Relaxed structures from a DFT study of interstitial F in Ga2O3 (C2/m)

They can include metastable forms, forms that only their symmetry keeps from distorting, and reference structures, such as a clean host or a free molecule. Many lattices were held, and may come from another functional.

A supercell with the defect (1 F, 36 Ga and 54 O atoms, charge -1), relaxed in r2SCAN:
91
Lattice="0 9.1397 0 7.5287 4.5699 -5.651 -10.8849 0 -5.6579" pbc="T T T"
O -3.666 6.136 -9.984
O -3.666 12.149 -9.983
O -3.651 9.143 -9.928
Ga -2.742 4.573 -9.651
Ga -2.638 7.628 -9.651
Ga -2.638 10.658 -9.651
O 0.37 6.196 -9.18
O 0.375 12.086 -9.179
O -5.862 4.573 -9.093
O -5.944 7.634 -9.113
O 0.23 9.141 -9.12
O -5.945 10.652 -9.114
O -2.187 7.605 -7.868
O -2.186 10.683 -7.868
O -2.824 4.576 -7.829
F -0.559 4.569 -7.77
Ga -5.312 4.574 -7.331
Ga 0.648 6.039 -7.343
Ga -5.5 7.656 -7.335
Ga 0.693 9.141 -7.336
Ga -5.5 10.632 -7.335
Ga 0.649 12.242 -7.341
O -4.453 9.144 -7.065
O 1.767 4.572 -6.985
O 1.661 7.597 -7.017
O 1.662 10.685 -7.016
O -4.523 2.964 -6.929
O -4.524 6.184 -6.928
Ga -8.69 1.533 -6.691
Ga -2.586 3.032 -6.671
Ga -8.667 4.571 -6.721
Ga 3.621 4.571 -6.71
Ga -2.587 6.118 -6.67
Ga -8.691 7.61 -6.69
Ga 3.565 7.61 -6.692
Ga -2.547 9.144 -6.699
Ga 3.565 10.672 -6.692
O -6.826 1.501 -6.042
O -0.667 2.977 -5.951
O -6.749 4.572 -6.049
O 5.491 4.572 -6.012
O -0.668 6.167 -5.953
O -6.826 7.645 -6.042
O 5.476 7.627 -6.006
O -0.655 9.142 -6.025
O 5.476 10.657 -6.006
O -8.843 3.065 -5.32
O -2.683 4.572 -5.284
O -8.842 6.079 -5.319
O 3.44 6.101 -5.278
O -2.728 7.642 -5.292
O 3.412 9.142 -5.288
O -2.727 10.643 -5.293
O 3.44 12.183 -5.279
O -8.874 9.14 -5.237
Ga -6.897 3.086 -4.662
Ga -6.896 6.057 -4.662
Ga -0.816 4.572 -4.608
Ga 5.311 6.108 -4.602
Ga -0.822 7.618 -4.614
Ga -6.973 9.141 -4.569
Ga 5.318 9.143 -4.624
Ga -0.822 10.667 -4.613
Ga 5.311 12.177 -4.602
O -4.992 3.078 -4.268
O 1.088 4.571 -4.27
O -4.991 6.063 -4.268
O 1.091 7.623 -4.252
O -5.039 9.141 -4.295
O 1.091 10.659 -4.252
Ga -4.062 1.525 -3.978
Ga 2.083 3.045 -3.993
Ga -3.987 4.571 -3.952
Ga 2.082 6.098 -3.994
Ga -4.063 7.618 -3.978
Ga 2.089 9.142 -3.97
O -1.173 9.142 -3.452
O -1.189 3.053 -3.428
O -1.187 6.093 -3.428
O -3.548 1.535 -2.209
O 2.554 3.048 -2.217
O -3.572 4.571 -2.172
O 2.553 6.095 -2.217
O -3.548 7.607 -2.209
O 2.532 9.141 -2.185
Ga -0.714 3.052 -1.66
Ga -0.714 6.092 -1.66
Ga -0.705 9.142 -1.677
O 0.287 1.526 -1.379
O 0.291 4.572 -1.373
O 0.287 7.618 -1.379

A supercell with the defect (1 F, 64 Ga and 96 O atoms, charge -1), relaxed in r2SCAN:
161
Lattice="0 -12.1863 0 10.8849 0 5.6579 -2.7817 -6.0931 11.3065" pbc="T T T"
O -0.302 -10.628 1.319
O -0.302 -1.557 1.319
O -0.293 -7.613 1.38
O -0.293 -4.573 1.38
Ga 0.632 -12.185 1.656
Ga 0.714 -9.132 1.661
Ga 0.705 -6.093 1.668
Ga 0.714 -3.053 1.66
O 3.754 -10.565 2.126
O 3.754 -1.622 2.126
O 3.589 -7.607 2.204
O 3.59 -4.579 2.204
O 1.164 -9.156 3.445
O 1.165 -6.092 3.446
O 1.164 -3.029 3.444
O 0.53 -12.185 3.481
F 2.799 -12.186 3.527
Ga 4.005 -10.725 3.969
Ga 4.052 -7.635 3.984
Ga 4.053 -4.551 3.984
Ga 4.005 -1.462 3.97
O 5.126 -12.186 4.329
O 5.024 -9.169 4.289
O 5.033 -6.093 4.276
O 5.024 -3.017 4.289
Ga 0.765 -13.724 4.639
Ga 6.983 -12.186 4.597
Ga 0.765 -10.646 4.64
Ga 6.933 -9.146 4.608
Ga 0.808 -7.617 4.607
Ga 6.939 -6.093 4.616
Ga 0.808 -4.568 4.607
Ga 6.933 -3.04 4.608
O 8.85 -12.186 5.298
O 8.837 -9.127 5.297
O 2.701 -7.606 5.285
O 8.842 -6.093 5.299
O 2.701 -4.579 5.284
O 8.837 -3.058 5.297
O 2.679 -13.777 5.357
O 2.679 -10.595 5.357
O 0.641 -12.186 6.044
O 6.804 -10.655 6.03
O 0.625 -9.113 6.02
O 6.779 -7.613 6.011
O 0.636 -6.093 6.009
O 6.779 -4.573 6.011
O 0.625 -3.072 6.02
O 6.804 -1.531 6.031
Ga 2.527 -12.186 6.709
Ga 8.671 -10.653 6.711
Ga 2.535 -9.144 6.702
Ga 8.679 -7.614 6.69
Ga 2.544 -6.093 6.674
Ga 8.679 -4.572 6.691
Ga 2.535 -3.042 6.701
Ga 8.671 -1.533 6.712
O 4.442 -12.186 7.046
O -1.701 -7.613 7.032
O 4.454 -6.093 7.032
O -1.701 -4.573 7.032
O -1.696 -13.705 7.088
O -1.696 -10.667 7.088
O 4.452 -9.133 7.051
O 4.452 -3.053 7.05
Ga -0.705 -15.238 7.327
Ga 5.444 -13.712 7.314
Ga 5.444 -10.66 7.313
Ga -0.705 -9.134 7.328
Ga 5.452 -7.614 7.329
Ga -0.698 -6.093 7.322
Ga 5.451 -4.571 7.329
Ga -0.691 -12.186 7.352
O 2.182 -7.61 7.843
O 2.182 -4.575 7.843
O 2.169 -13.707 7.885
O 8.386 -12.186 7.883
O 2.169 -10.664 7.885
O 8.314 -9.123 7.861
O 8.315 -6.093 7.855
O 8.314 -3.062 7.862
O -0.226 -15.227 9.1
O 5.929 -13.718 9.091
O -0.218 -12.186 9.123
O 5.929 -10.653 9.091
O -0.226 -9.144 9.1
O 5.931 -7.612 9.104
O -0.247 -6.092 9.106
O 5.931 -4.573 9.104
Ga 2.676 -13.703 9.643
Ga 2.676 -10.669 9.643
Ga 8.744 -9.099 9.643
Ga 2.655 -7.61 9.617
Ga 8.779 -6.092 9.635
Ga 2.655 -4.574 9.617
Ga 8.744 -3.084 9.643
Ga 8.918 -12.184 9.652
O 3.657 -15.239 9.912
O 3.68 -12.186 9.935
O 3.657 -9.132 9.912
O 9.782 -7.603 9.924
O 3.66 -6.092 9.902
O 9.781 -4.581 9.924
O 9.713 -13.794 10.062
O 9.713 -10.575 10.063
Ga 5.609 -12.185 10.242
Ga -0.566 -16.749 10.268
Ga 5.556 -15.236 10.264
Ga -0.582 -13.71 10.267
Ga -0.582 -10.661 10.267
Ga 5.556 -9.135 10.264
Ga -0.567 -7.621 10.268
Ga 5.56 -6.092 10.272
O 1.316 -16.758 10.904
O 1.331 -13.698 10.947
O 7.494 -12.185 10.942
O 1.331 -10.673 10.947
O 1.316 -7.613 10.904
O 7.429 -15.257 10.966
O 7.43 -9.114 10.966
O 7.451 -6.092 10.955
O -0.734 -15.219 11.656
O 5.419 -13.697 11.651
O -0.737 -12.186 11.67
O 5.419 -10.674 11.651
O -0.734 -9.153 11.655
O 5.388 -7.609 11.666
O -0.742 -6.093 11.72
O 5.388 -4.576 11.666
Ga 1.205 -15.192 12.31
Ga 7.3 -13.703 12.34
Ga 7.301 -10.669 12.34
Ga 1.205 -9.181 12.31
Ga 1.164 -12.186 12.368
Ga 7.27 -7.616 12.363
Ga 1.16 -6.094 12.384
Ga 7.27 -4.569 12.363
O 3.122 -15.196 12.638
O 3.122 -9.176 12.638
O 3.084 -12.186 12.684
O 3.086 -6.093 12.66
Ga 4.047 -16.746 12.981
Ga 4.104 -13.691 12.978
Ga 4.104 -10.68 12.978
Ga 4.048 -7.625 12.981
O 6.926 -15.224 13.518
O 6.912 -12.186 13.513
O 6.926 -9.148 13.517
O 6.923 -6.093 13.523
O 4.556 -16.742 14.749
O 4.557 -7.63 14.749
O 4.526 -13.706 14.764
O 4.526 -10.666 14.764
Ga 7.393 -15.232 15.296
Ga 7.391 -12.186 15.287
Ga 7.393 -9.14 15.296
Ga 7.408 -6.093 15.296
O 8.402 -16.752 15.577
O 8.388 -13.706 15.595
O 8.387 -10.666 15.595
O 8.402 -7.619 15.577

A supercell with the defect (1 F, 36 Ga and 54 O atoms, charge -1), relaxed in HSE06:
91
Lattice="0 9.1259 0 7.529 4.563 -5.6313 -10.8985 0 -5.6559" pbc="T T T"
O -3.677 6.122 -9.968
O -3.676 12.132 -9.967
O -3.659 9.127 -9.915
Ga -2.758 4.565 -9.635
Ga -2.658 7.613 -9.637
Ga -2.658 10.641 -9.637
O 0.391 6.185 -9.158
O 0.395 12.067 -9.158
O -5.859 4.564 -9.079
O -5.934 7.621 -9.095
O 0.246 9.126 -9.094
O -5.935 10.634 -9.095
O -2.213 7.592 -7.859
O -2.212 10.664 -7.859
O -2.802 4.566 -7.818
F -0.541 4.562 -7.759
Ga -5.332 4.564 -7.317
Ga 0.657 6.029 -7.322
Ga -5.498 7.639 -7.321
Ga 0.699 9.126 -7.314
Ga -5.498 10.616 -7.321
Ga 0.658 12.224 -7.321
O 1.769 4.564 -6.962
O 1.66 7.586 -6.998
O -4.464 9.128 -7.049
O 1.661 10.666 -6.998
O -4.529 2.967 -6.932
O -4.53 6.162 -6.931
Ga -8.699 1.531 -6.688
Ga -2.59 3.026 -6.664
Ga -8.683 4.564 -6.714
Ga 3.621 4.564 -6.7
Ga -2.591 6.104 -6.664
Ga -8.699 7.598 -6.687
Ga 3.565 7.598 -6.679
Ga -2.553 9.128 -6.691
Ga 3.565 10.655 -6.679
O -6.835 1.5 -6.047
O -6.765 4.564 -6.044
O 5.489 4.564 -6.007
O -6.835 7.63 -6.048
O 5.477 7.615 -5.997
O -0.66 9.127 -6.023
O 5.477 10.639 -5.997
O -0.669 2.967 -5.946
O -0.67 6.16 -5.947
O -8.853 3.058 -5.307
O -2.681 4.563 -5.267
O -8.852 6.07 -5.306
O 3.443 6.093 -5.255
O -2.73 7.627 -5.279
O 3.415 9.127 -5.266
O -2.729 10.627 -5.28
O 3.443 12.16 -5.256
O -8.879 9.126 -5.222
Ga -6.903 3.08 -4.652
Ga -6.902 6.047 -4.652
Ga -0.816 4.564 -4.594
Ga 5.313 6.098 -4.586
Ga -0.82 7.603 -4.606
Ga -6.978 9.126 -4.561
Ga 5.32 9.127 -4.606
Ga -0.82 10.651 -4.606
Ga 5.313 12.156 -4.586
O -4.991 3.072 -4.276
O 1.091 4.564 -4.264
O -4.99 6.053 -4.276
O -5.039 9.126 -4.295
O 1.097 7.61 -4.247
O 1.097 10.643 -4.246
Ga -4.072 1.522 -3.981
Ga 2.078 3.04 -3.987
Ga -3.998 4.563 -3.955
Ga 2.078 6.087 -3.987
Ga -4.073 7.604 -3.981
Ga 2.084 9.127 -3.964
O -1.169 3.046 -3.417
O -1.167 6.083 -3.418
O -1.152 9.127 -3.445
O -3.568 1.533 -2.216
O 2.537 3.046 -2.213
O -3.592 4.563 -2.178
O 2.537 6.082 -2.213
O -3.569 7.594 -2.216
O 2.516 9.127 -2.183
Ga -0.705 3.045 -1.654
Ga -0.704 6.083 -1.654
Ga -0.695 9.127 -1.674
O 0.288 1.523 -1.371
O 0.288 4.564 -1.366
O 0.288 7.606 -1.371

A supercell with the defect (1 F, 36 Ga and 54 O atoms, charge -1), relaxed in PBEsol:
91
Lattice="0 9.148 0 7.5225 4.574 -5.6366 -10.8866 0 -5.6577" pbc="T T T"
O -3.669 6.142 -9.975
O -3.669 12.157 -9.973
O -3.653 9.149 -9.916
Ga -2.75 4.576 -9.645
Ga -2.643 7.634 -9.64
Ga -2.643 10.665 -9.64
O 0.364 6.201 -9.167
O 0.372 12.096 -9.167
O -5.867 4.576 -9.083
O -5.955 7.64 -9.105
O 0.219 9.149 -9.106
O -5.955 10.66 -9.105
O -2.179 7.61 -7.861
O -2.178 10.689 -7.861
O -2.846 4.578 -7.821
F -0.575 4.572 -7.764
Ga -5.294 4.575 -7.329
Ga 0.651 6.045 -7.332
Ga -5.499 7.662 -7.331
Ga 0.697 9.148 -7.327
Ga -5.499 10.638 -7.331
Ga 0.653 12.251 -7.331
O -4.454 9.15 -7.062
O 1.762 4.575 -6.976
O 1.661 7.604 -7.006
O 1.661 10.692 -7.005
O -4.524 2.96 -6.915
O -4.526 6.191 -6.914
Ga -8.689 1.534 -6.692
Ga -2.584 3.029 -6.667
Ga -8.662 4.574 -6.722
Ga 3.618 4.574 -6.703
Ga -2.586 6.123 -6.666
Ga -8.689 7.616 -6.692
Ga 3.565 7.615 -6.685
Ga -2.546 9.15 -6.696
Ga 3.565 10.68 -6.686
O -6.825 1.5 -6.038
O -6.742 4.575 -6.046
O 5.49 4.575 -5.999
O 5.475 7.632 -5.993
O -6.826 7.652 -6.039
O -0.653 9.148 -6.017
O 5.476 10.666 -5.994
O -0.665 2.977 -5.944
O -0.667 6.172 -5.946
O -8.841 3.067 -5.321
O -2.68 4.575 -5.281
O -8.84 6.083 -5.32
O 3.438 6.105 -5.27
O -2.727 7.649 -5.288
O 3.411 9.149 -5.281
O -2.726 10.65 -5.289
O 3.438 12.194 -5.271
O -8.874 9.147 -5.238
Ga -6.892 3.089 -4.659
Ga -6.892 6.06 -4.659
Ga -0.815 4.575 -4.599
Ga 5.309 6.112 -4.589
Ga -0.821 7.624 -4.606
Ga -6.974 9.148 -4.564
Ga 5.317 9.15 -4.611
Ga -0.821 10.675 -4.605
Ga 5.309 12.187 -4.589
O -4.987 3.079 -4.258
O 1.09 4.574 -4.264
O -4.987 6.067 -4.259
O -5.036 9.148 -4.294
O 1.093 7.629 -4.245
O 1.093 10.668 -4.244
Ga -4.062 1.524 -3.976
Ga 2.081 3.047 -3.987
Ga 2.08 6.102 -3.986
Ga -4.064 7.624 -3.976
Ga 2.088 9.149 -3.964
Ga -3.984 4.573 -3.949
O -1.194 3.054 -3.425
O -1.191 6.097 -3.425
O -1.177 9.15 -3.448
O -3.536 1.534 -2.211
O 2.563 3.05 -2.214
O -3.555 4.573 -2.173
O 2.562 6.099 -2.214
O -3.536 7.613 -2.211
O 2.541 9.149 -2.183
Ga -0.707 3.054 -1.66
Ga -0.706 6.096 -1.66
Ga -0.699 9.149 -1.677
O 0.29 1.527 -1.38
O 0.294 4.575 -1.373
O 0.29 7.624 -1.38
